Relaxed structures: TiCrN2

Shear strain was applied to TiCrN2 between [001] and [010]. The strain is the decrease of the right angle between them, in hundredths of a radian. Indices refer to the conventional cell of the ordered crystal (P2/m). On the cubic axes of the simpler crystal in which Ti and Cr aren't told apart, [001] is of the type <111> and [010] is of the type <110>. Only the atoms relaxed in the strained cells.

TiCrN2 (P2/m), +1.5% shear strain between [001] and [010], spin-polarized, relaxed in PBEsol (VASP):
{"group": "P-1", "cell": {"a": 2.964, "b": 4.979, "c": 7.232, "alpha": 88.69, "beta": 89.14, "gamma": 89.98}, "sites": [["Cr", "1g", 0, 0.5, 0.5], ["Cr", "2i", 0.4986, 0.6758, 0.83], ["N", "1c", 0, 0.5, 0], ["N", "1d", 0.5, 0, 0], ["N", "2i", 0.0003, 0.1731, 0.3308], ["N", "2i", 0.4997, 0.3442, 0.6643], ["Ti", "1f", 0.5, 0, 0.5], ["Ti", "2i", 0.0006, 0.8226, 0.1633]]}

TiCrN2 (P2/m), +3% shear strain between [001] and [010], spin-polarized, relaxed in PBEsol (VASP):
{"group": "P-1", "cell": {"a": 2.964, "b": 4.979, "c": 7.232, "alpha": 88.69, "beta": 88.28, "gamma": 89.96}, "sites": [["Cr", "1g", 0, 0.5, 0.5], ["Cr", "2i", 0.4971, 0.676, 0.83], ["N", "1c", 0, 0.5, 0], ["N", "1d", 0.5, 0, 0], ["N", "2i", 0.0008, 0.1731, 0.3308], ["N", "2i", 0.4995, 0.3443, 0.6644], ["Ti", "1f", 0.5, 0, 0.5], ["Ti", "2i", 0.0008, 0.8226, 0.1633]]}

TiCrN2 (P2/m), +4.5% shear strain between [001] and [010], spin-polarized, relaxed in PBEsol (VASP):
{"group": "P-1", "cell": {"a": 2.964, "b": 4.979, "c": 7.233, "alpha": 88.69, "beta": 87.42, "gamma": 89.94}, "sites": [["Cr", "1g", 0, 0.5, 0.5], ["Cr", "2i", 0.4964, 0.6765, 0.8299], ["N", "1c", 0, 0.5, 0], ["N", "1d", 0.5, 0, 0], ["N", "2i", 0.0009, 0.1731, 0.3309], ["N", "2i", 0.4994, 0.3443, 0.6644], ["Ti", "1f", 0.5, 0, 0.5], ["Ti", "2i", 0.001, 0.8226, 0.1633]]}
